Relaxed structures: Zr2Ni4InGa

Films of Zr2Ni4InGa were cut with (10-10) or (11-20) faces. Each has the bulk's composition, and bare surfaces. The in-plane lattice was held at the bulk's, and all atoms relaxed.

Zr2Ni4InGa (P-3m1), relaxed in PBEsol:
{"group": "P-3m1", "cell": {"a": 4.16, "c": 7.951}, "sites": [["Ga", "1b", 0, 0, 0.5], ["In", "1a", 0, 0, 0], ["Ni", "2d", "1/3", "2/3", 0.5838], ["Ni", "2d", "1/3", "2/3", 0.9051], ["Zr", "2d", "1/3", "2/3", 0.2557]]}

The (10-10) surface of Zr2Ni4InGa (P-3m1), 10.8 Å film, relaxed in r2SCAN:
24
Lattice="4.1735 0 0 0 8.0404 0 0 0 22.6081" pbc="T T F"
Ni 0 6.936 6.546
Ni 0 4.636 6.747
Zr 0 2.069 6.827
In 2.087 7.99 7.396
Ga 2.087 4.035 7.714
Ni 0 0.703 8.864
Zr 0 5.997 8.926
Ni 0 3.301 8.981
Ni 2.087 7.317 9.995
Zr 2.087 2.007 10.09
Ni 2.087 4.662 10.127
In 0 0 11.304
Ga 0 4.02 11.304
Ni 2.087 3.379 12.481
Zr 2.087 6.033 12.518
Ni 2.087 0.724 12.613
Ni 0 4.74 13.627
Zr 0 2.043 13.682
Ni 0 7.337 13.744
Ga 2.087 4.005 14.894
In 2.087 0.05 15.212
Zr 0 5.971 15.781
Ni 0 3.404 15.861
Ni 0 1.104 16.063

The (10-10) surface of Zr2Ni4InGa (P-3m1), 10.8 Å film, relaxed in PBEsol:
24
Lattice="4.1603 0 0 0 7.9509 0 0 0 22.6081" pbc="T T F"
Ni 0 6.892 6.56
Zr 0 2.037 6.836
Ni 0 4.59 6.751
In 2.08 7.905 7.427
Ga 2.08 3.986 7.72
Ni 0 0.694 8.878
Zr 0 5.929 8.926
Ni 0 3.262 8.987
Ni 2.08 7.228 9.999
Zr 2.08 1.982 10.096
Ni 2.08 4.614 10.13
In 0 0 11.304
Ga 0 3.975 11.304
Ni 2.08 3.337 12.478
Zr 2.08 5.969 12.512
Ni 2.08 0.723 12.609
Ni 0 4.689 13.621
Zr 0 2.022 13.682
Ni 0 7.257 13.73
Ga 2.08 3.965 14.888
In 2.08 0.046 15.182
Zr 0 5.914 15.772
Ni 0 3.361 15.858
Ni 0 1.059 16.049

The (11-20) surface of Zr2Ni4InGa (P-3m1), 10.4 Å film, relaxed in r2SCAN:
40
Lattice="8.0404 0 0 0 7.2288 0 0 0 21.3208" pbc="T T F"
In 0 3.614 6.136
Ni 0.818 1.205 6.525
Ni 7.222 6.024 6.525
Zr 5.976 1.203 6.637
Ga 4.02 3.614 6.576
Zr 2.065 6.026 6.637
Ni 3.323 1.22 6.679
Ni 4.717 6.009 6.679
Zr 2.033 2.403 8.542
Ni 7.311 2.464 8.474
Ni 0.729 4.765 8.474
Zr 6.008 4.825 8.542
In 0 0 8.571
Ga 4.02 0 8.644
Ni 4.714 2.407 8.626
Ni 3.326 4.822 8.626
Ni 0.772 1.198 10.66
Ni 3.353 1.224 10.66
Zr 6.01 1.198 10.66
In 0 3.614 10.66
Ga 4.02 3.614 10.66
Zr 2.031 6.031 10.66
Ni 4.687 6.005 10.66
Ni 7.268 6.03 10.66
Ga 4.02 0 12.677
Ni 4.714 2.407 12.695
Ni 3.326 4.822 12.695
In 0 0 12.75
Zr 2.033 2.403 12.779
Ni 7.311 2.464 12.846
Ni 0.729 4.765 12.846
Zr 6.008 4.825 12.779
Ni 3.323 1.22 14.642
Ni 4.717 6.009 14.642
Zr 5.976 1.203 14.683
Ga 4.02 3.614 14.745
Zr 2.065 6.026 14.683
Ni 0.818 1.205 14.796
Ni 7.222 6.024 14.796
In 0 3.614 15.185

The (11-20) surface of Zr2Ni4InGa (P-3m1), 10.4 Å film, relaxed in PBEsol:
40
Lattice="7.9509 0 0 0 7.2058 0 0 0 21.3208" pbc="T T F"
In 0 3.603 6.153
Ni 0.785 1.188 6.531
Ni 7.166 6.018 6.531
Zr 5.918 1.19 6.649
Ga 3.975 3.603 6.576
Zr 2.033 6.016 6.649
Ni 3.289 1.209 6.684
Ni 4.662 5.997 6.684
Zr 2.008 2.396 8.543
Ni 7.229 2.459 8.484
Ni 0.722 4.747 8.484
Zr 5.943 4.81 8.543
In 0 0 8.588
Ni 4.665 2.4 8.631
Ni 3.286 4.806 8.631
Ga 3.975 0 8.652
Ni 0.773 1.2 10.66
Ni 3.314 1.224 10.66
Zr 5.948 1.201 10.66
In 0 3.603 10.66
Ga 3.975 3.603 10.66
Zr 2.003 6.005 10.66
Ni 4.637 5.982 10.66
Ni 7.177 6.006 10.66
In 0 0 12.733
Ga 3.975 0 12.669
Ni 4.665 2.4 12.69
Ni 3.286 4.806 12.69
Zr 2.008 2.396 12.778
Ni 7.229 2.459 12.837
Ni 0.722 4.747 12.837
Zr 5.943 4.81 12.778
Ni 3.289 1.209 14.637
Ni 4.662 5.997 14.637
Zr 5.918 1.19 14.672
Ga 3.975 3.603 14.745
Zr 2.033 6.016 14.672
Ni 0.785 1.188 14.79
Ni 7.166 6.018 14.79
In 0 3.603 15.168
